Relaxed structures: PbSnSSe

Hydrostatic pressure was applied to PbSnSSe. The atoms and the lattice relaxed at each pressure.

PbSnSSe (Amm2), unstable to distortion according to a learned potential, relaxed in r2SCAN (VASP):
{"group": "Amm2", "cell": {"a": 4.271, "b": 4.228, "c": 11.993}, "sites": [["Pb", "2a", 0, 0, 0.1267], ["S", "2a", 0, 0, 0.3542], ["Se", "2b", 0.5, 0, 0.6488], ["Sn", "2b", 0.5, 0, 0.8703]]}

PbSnSSe (Amm2), unstable to distortion according to a learned potential, relaxed in PBEsol (VASP):
{"group": "Amm2", "cell": {"a": 4.227, "b": 4.164, "c": 11.552}, "sites": [["Pb", "2a", 0, 0, 0.1223], ["S", "2a", 0, 0, 0.3599], ["Se", "2b", 0.5, 0, 0.6434], ["Sn", "2b", 0.5, 0, 0.8744]]}

PbSnSSe (Amm2), at 2 GPa, relaxed in r2SCAN (VASP):
{"group": "Amm2", "cell": {"a": 4.221, "b": 4.172, "c": 11.64}, "sites": [["Pb", "2a", 0, 0, 0.1215], ["S", "2a", 0, 0, 0.3574], ["Se", "2b", 0.5, 0, 0.6471], ["Sn", "2b", 0.5, 0, 0.8739]]}

PbSnSSe (Amm2), at 2 GPa, relaxed in PBEsol (VASP):
{"group": "Amm2", "cell": {"a": 4.186, "b": 4.115, "c": 11.314}, "sites": [["Pb", "2a", 0, 0, 0.1191], ["S", "2a", 0, 0, 0.3621], ["Se", "2b", 0.5, 0, 0.6422], ["Sn", "2b", 0.5, 0, 0.8766]]}

PbSnSSe (Amm2), at 4 GPa, relaxed in r2SCAN (VASP):
{"group": "Amm2", "cell": {"a": 4.18, "b": 4.126, "c": 11.428}, "sites": [["Pb", "2a", 0, 0, 0.1183], ["S", "2a", 0, 0, 0.3593], ["Se", "2b", 0.5, 0, 0.6463], ["Sn", "2b", 0.5, 0, 0.876]]}

PbSnSSe (Amm2), at 4 GPa, relaxed in PBEsol (VASP):
{"group": "Amm2", "cell": {"a": 4.151, "b": 4.075, "c": 11.148}, "sites": [["Pb", "2a", 0, 0, 0.117], ["S", "2a", 0, 0, 0.3635], ["Se", "2b", 0.5, 0, 0.6414], ["Sn", "2b", 0.5, 0, 0.878]]}

PbSnSSe (Amm2), at 6 GPa, relaxed in r2SCAN (VASP):
{"group": "Amm2", "cell": {"a": 4.144, "b": 4.088, "c": 11.274}, "sites": [["Pb", "2a", 0, 0, 0.1161], ["S", "2a", 0, 0, 0.3607], ["Se", "2b", 0.5, 0, 0.6459], ["Sn", "2b", 0.5, 0, 0.8774]]}

PbSnSSe (Amm2), at 6 GPa, relaxed in PBEsol (VASP):
{"group": "Amm2", "cell": {"a": 4.119, "b": 4.04, "c": 11.019}, "sites": [["Pb", "2a", 0, 0, 0.1156], ["S", "2a", 0, 0, 0.3645], ["Se", "2b", 0.5, 0, 0.6409], ["Sn", "2b", 0.5, 0, 0.879]]}
